Relaxed structures: Nb2WMoSe8

One point defect at a time was put into Nb2WMoSe8: Se vacancy (site 5 of 8); Se vacancy (site 7 of 8); Nb vacancy (site 1 of 2). The perfect cell has 24 atoms. Its lattice was held, and the atoms relaxed.

Nb2WMoSe8 (P1), relaxed in r2SCAN+rVV10:
24
Lattice="-1.222 -3.3889 5.7372 0.0012 -6.7783 0 12.0343 1.6925 5.5469" pbc="T T T"
Nb 2.948 -5.084 1.688
Nb 2.948 -1.695 1.688
Se 1.092 -6.779 2.248
Se 1.091 -3.39 2.248
Se 4.413 -3.389 2.957
Se 4.413 0 2.957
W 2.364 -6.779 4.432
W 2.363 -3.39 4.432
Se 0.568 -8.474 5.09
Se 0.568 -5.084 5.09
Se 7.068 -6.78 5.519
Se 7.067 -3.391 5.519
Se 3.735 -5.084 5.764
Se 3.735 -1.695 5.765
Se 10.256 -3.39 6.197
Se 10.255 -0.001 6.197
Mo 8.457 -5.085 6.818
Mo 8.456 -1.696 6.818
Se 6.42 -8.475 8.332
Se 6.419 -5.086 8.332
Se 9.703 -5.085 9.032
Se 9.702 -1.696 9.032
Nb 7.86 -6.78 9.624
Nb 7.86 -3.39 9.624

Nb2WMoSe8 (P1), relaxed in rVV10:
24
Lattice="-1.2362 -3.4353 5.8135 0.0022 -6.87 0.0007 12.0877 1.7131 5.6007" pbc="T T T"
Nb 2.962 -5.154 1.701
Nb 2.961 -1.719 1.701
Se 1.074 -6.872 2.269
Se 1.073 -3.437 2.269
Se 4.455 -3.435 2.989
Se 4.454 0 2.988
W 2.37 -6.871 4.49
W 2.369 -3.436 4.489
Se 0.539 -8.589 5.152
Se 0.538 -5.154 5.152
Se 7.072 -6.874 5.576
Se 7.07 -3.439 5.576
Se 3.772 -5.153 5.84
Se 3.77 -1.718 5.839
Se 10.325 -3.438 6.268
Se 10.324 -0.003 6.267
Mo 8.492 -5.156 6.89
Mo 8.491 -1.721 6.89
Se 6.422 -8.592 8.43
Se 6.421 -5.157 8.429
Se 9.759 -5.156 9.142
Se 9.758 -1.72 9.141
Nb 7.886 -6.874 9.746
Nb 7.885 -3.439 9.745

A neutral Se vacancy (site 5 of 8) in Nb2WMoSe8 (P1), 24-atom cell, relaxed in r2SCAN+rVV10:
23
Lattice="-1.222 -3.3889 5.7372 0.0012 -6.7783 0 12.0343 1.6925 5.5469" pbc="T T T"
Nb 2.944 -5.026 1.685
Nb 2.942 -1.759 1.686
Se 1.043 -3.393 2.247
Se 1.127 -6.781 2.273
Se 4.438 -3.393 2.97
Se 4.356 -0.002 2.957
W 2.359 -3.391 4.417
W 2.347 -6.782 4.502
Se 0.554 -8.491 5.094
Se 0.553 -5.073 5.093
Se 7.106 -6.738 5.494
Se 7.107 -3.427 5.493
Se 3.728 -5.068 5.771
Se 3.732 -1.716 5.773
Se 10.25 -3.413 6.205
Se 10.249 0.027 6.205
Mo 8.466 -1.693 6.766
Mo 8.457 -5.083 6.926
Se 6.325 -5.082 8.307
Se 6.473 -8.471 8.366
Se 9.675 -1.693 9.005
Nb 7.904 -6.651 9.566
Nb 7.902 -3.512 9.568

A neutral Se vacancy (site 5 of 8) in Nb2WMoSe8 (P1), 24-atom cell, relaxed in rVV10:
23
Lattice="-1.2362 -3.4353 5.8135 0.0022 -6.87 0.0007 12.0877 1.7131 5.6007" pbc="T T T"
Nb 2.952 -5.14 1.712
Nb 2.948 -1.736 1.713
Se 1.072 -6.873 2.291
Se 1.047 -3.439 2.283
Se 4.445 -3.438 3.006
Se 4.425 -0.002 3
W 2.357 -6.874 4.522
W 2.355 -3.437 4.501
Se 0.522 -8.593 5.167
Se 0.521 -5.155 5.166
Se 7.122 -6.835 5.544
Se 7.122 -3.474 5.544
Se 3.754 -5.15 5.855
Se 3.76 -1.725 5.856
Se 10.324 -3.461 6.265
Se 10.323 0.024 6.265
Mo 8.506 -1.719 6.837
Mo 8.499 -5.154 6.996
Se 6.33 -5.154 8.396
Se 6.483 -8.589 8.458
Se 9.74 -1.719 9.109
Nb 7.94 -6.744 9.675
Nb 7.938 -3.563 9.675

A neutral Se vacancy (site 7 of 8) in Nb2WMoSe8 (P1), 24-atom cell, relaxed in r2SCAN+rVV10:
23
Lattice="-1.222 -3.3889 5.7372 0.0012 -6.7783 0 12.0343 1.6925 5.5469" pbc="T T T"
Nb 2.956 -5.143 1.666
Nb 2.95 -1.643 1.665
Se 1.069 -6.781 2.227
Se 1.138 -3.394 2.247
Se 4.377 -3.392 2.942
Se 4.453 -0.006 2.952
W 2.369 -6.783 4.397
W 2.352 -3.393 4.474
Se 0.569 -8.461 5.079
Se 0.567 -5.103 5.076
Se 7.072 -6.749 5.555
Se 7.069 -3.414 5.555
Se 3.744 -5.103 5.749
Se 3.748 -1.683 5.75
Se 10.232 -3.425 6.185
Se 10.231 0.041 6.185
Mo 8.469 -1.693 6.792
Mo 8.416 -5.081 6.942
Se 6.454 -8.47 8.345
Se 9.796 -5.081 9.069
Se 9.641 -1.692 9.065
Nb 7.845 -6.653 9.58
Nb 7.845 -3.509 9.58

A neutral Se vacancy (site 7 of 8) in Nb2WMoSe8 (P1), 24-atom cell, relaxed in rVV10:
23
Lattice="-1.2362 -3.4353 5.8135 0.0022 -6.87 0.0007 12.0877 1.7131 5.6007" pbc="T T T"
Nb 2.974 -5.16 1.687
Nb 2.969 -1.715 1.685
Se 1.088 -6.872 2.256
Se 1.089 -3.439 2.256
Se 4.46 -3.435 2.979
Se 4.467 -0.004 2.98
W 2.375 -6.871 4.476
W 2.371 -3.439 4.483
Se 0.55 -8.589 5.144
Se 0.546 -5.156 5.141
Se 7.07 -6.845 5.613
Se 7.069 -3.465 5.612
Se 3.781 -5.156 5.825
Se 3.783 -1.718 5.825
Se 10.289 -3.474 6.253
Se 10.288 0.035 6.253
Mo 8.496 -1.72 6.869
Mo 8.441 -5.155 7.021
Se 6.449 -8.59 8.446
Se 9.853 -5.155 9.181
Se 9.688 -1.719 9.174
Nb 7.862 -6.746 9.695
Nb 7.862 -3.564 9.695

A neutral Nb vacancy (site 1 of 2) in Nb2WMoSe8 (P1), 24-atom cell, relaxed in r2SCAN+rVV10:
23
Lattice="-1.222 -3.3889 5.7372 0.0012 -6.7783 0 12.0343 1.6925 5.5469" pbc="T T T"
Nb 2.937 -5.038 1.666
Nb 2.943 -1.749 1.674
Se 1.124 -6.781 2.248
Se 1.051 -3.393 2.237
Se 4.428 -3.397 2.964
Se 4.358 -0.004 2.953
W 2.344 -3.393 4.417
W 2.326 -6.769 4.476
Se 0.542 -8.486 5.079
Se 0.546 -5.066 5.092
Se 7.148 -6.695 5.539
Se 3.707 -1.695 5.743
Se 3.727 -5.074 5.763
Se 10.025 -3.305 5.871
Se 6.815 -3.304 5.991
Se 10.303 0.079 6.18
Mo 8.505 -5.009 6.914
Mo 8.555 -1.665 6.858
Se 6.316 -2.023 8.036
Se 6.667 -5.391 8.599
Se 9.942 -4.875 8.93
Se 9.687 -1.657 8.987
Nb 7.907 -3.446 9.56

A neutral Nb vacancy (site 1 of 2) in Nb2WMoSe8 (P1), 24-atom cell, relaxed in rVV10:
23
Lattice="-1.2362 -3.4353 5.8135 0.0022 -6.87 0.0007 12.0877 1.7131 5.6007" pbc="T T T"
Nb 2.954 -5.128 1.687
Nb 2.961 -1.746 1.695
Se 1.092 -6.871 2.263
Se 1.048 -3.437 2.263
Se 4.461 -3.44 2.997
Se 4.421 -0.001 2.99
W 2.338 -6.858 4.508
W 2.352 -3.438 4.483
Se 0.518 -8.593 5.146
Se 0.522 -5.141 5.159
Se 7.14 -6.812 5.603
Se 3.765 -5.149 5.84
Se 3.741 -1.707 5.819
Se 6.853 -3.378 5.995
Se 10.133 -3.354 5.959
Se 10.355 0.073 6.244
Mo 8.594 -1.705 6.927
Mo 8.523 -5.086 6.98
Se 6.336 -2.018 8.163
Se 6.647 -5.462 8.693
Se 9.98 -4.949 9.032
Se 9.715 -1.665 9.111
Nb 7.907 -3.496 9.677
